CrMnSb2 (Pnnm)

CrMnSb2 was derived from CrMnAs2 (Pnnm; itself made from CrAs by substitution) by replacing As by Sb.

How was it computed?
Structure relaxed by PBEsol in our DFT code. Also run on that structure: LDA (VASP). Relaxed separately: the machine-learned potential SevenNet-l3i5.

Computing times, on virtual CPUs of a shared Intel Xeon (Granite Rapids) server
Method | k-points | One run
PBEsol (our DFT code) | 7×6×11 | 1.9 min on 4 CPUs
LDA (VASP) | 7×6×11 | not given
SevenNet-l3i5 | n/a | under 1 s on 1 CPU
One run is the wall time to compute the 8-atom cell from scratch, at fixed geometry with those k-points, plus any analysis of its bands, orbitals and charges, which differs between methods.

The formation energy's elemental references include antiferromagnetic fcc Mn. The density of states is a broadened average over interpolated bands, and can be 20% or more from the value at the Fermi level itself. Bulk CrMnSb2 was computed with parallel spins. At its relaxed geometry under PBEsol, the lower of two antiparallel starts ends about 55 meV per magnetic atom higher, and no other order was tried.

What does the calculation predict?
Property | PBEsol | SevenNet-l3i5 | LDA
Formation energy (eV/atom) | 0.071 | −0.027 | n/a
Spin moment per atom (μB) | 1.34 | n/a | 1.26
Volume per atom (Å³) | 18.97 | 20.03 | n/a
Bulk modulus (GPa) | n/a | 70 | n/a
Density of states at E_F (states/eV per atom) | 0.57 | n/a | 0.66

It has no band gap in PBEsol, and the states at the Fermi level are mainly Mn d and Cr d.

What is known of its stability?
At 0 K, SevenNet-l3i5 finds no imaginary vibration in a supercell of 64 atoms. In PBEsol it is unstable against its elements.

Where are the atoms?
Orthorhombic, Pnnm (No. 58), with a = 5.545 Å, b = 6.884 Å, c = 3.976 Å
Cr 2a (0, 0, 0)
Mn 2d (1/2, 0, 0)
Sb 4g (0.249, 0.334, 0)